Crystal record: BaSrAs2 (P-6m2)

BaSrAs2 was derived from BaCaAs2 (P-6m2) by replacing Ca by Sr.

How was it computed?
Structure relaxed by r2SCAN in the program VASP. Also run on that structure: the hybrid HSE06 (VASP) and RPA@r2SCAN (VASP). Relaxed separately: PBEsol (VASP).

Computing times, on virtual CPUs of a shared AMD EPYC server
Method | k-points | One run
r2SCAN (VASP) | 9×9×6 | not given
r2SCAN (GPAW) | 9×9×6 | 2.3 min on 4 CPUs
PBEsol (VASP) | 9×9×6 | not given
LAK (VASP) | 9×9×6 | not given
OFR2 (VASP) | 9×9×6 | not given
LC-ωPBE (VASP) | 5×5×3 | not given
HSE06 (VASP) | 8×8×6 | not given
RPA@r2SCAN (VASP) | n/a | not given
One run is the wall time to compute the 4-atom cell from scratch, at fixed geometry with those k-points, plus any analysis of its bands, orbitals and charges, which differs between methods. HSE06 (VASP) takes its exact exchange from every second k-point along each axis. The RPA's time for a cell covers about twenty starts of its program, on the primitive cell and several k-meshes, which count as one run.

The RPA's numerical error is about 5 meV per atom in a crystal with a clear gap and 15 in one without, or at times three times that, so it doesn't resolve smaller differences.

What does the calculation predict?
Band gap (eV): r2SCAN gives 0.36, HSE06 gives 0.71, PBEsol gives 0.05
Formation energy (eV/atom): r2SCAN gives −1.293, PBEsol gives −1.065, RPA@r2SCAN gives −1.241
Volume per atom (Å³): r2SCAN gives 33.93, PBEsol gives 32.58
Bulk modulus (GPa): PBEsol gives 39
Harmonic-mean electron mass (m_e): r2SCAN gives 0.212
Harmonic-mean hole mass (m_e): r2SCAN gives 0.73
Shear modulus (GPa): PBEsol gives 22
Debye temperature from elasticity (K): PBEsol gives 221

In r2SCAN the gap is indirect; the valence edge is mainly As p; the conduction edge is mainly As p and As s. LC-ωPBE typically makes a semiconductor's gap 4.5 eV too wide. The hybrid LC-ωPBE in the program VASP disagrees on the band gap, giving 5.07 eV.

What is known of its stability?
At 0 K, r2SCAN finds no imaginary vibration at the zone centre.

Where are the atoms?
The crystal is hexagonal (P-6m2). Its primitive cell in extended XYZ format, in Å:
4
Lattice="4.9619 0 0 -2.481 4.2971 0 0 0 6.3658" pbc="T T T"
Sr 0 2.865 3.183
As 2.481 1.432 1.891
As 2.481 1.432 4.475
Ba 0 0 0

Ba has 6 As at 3.43 Å; Sr has 6 As at 3.14 Å.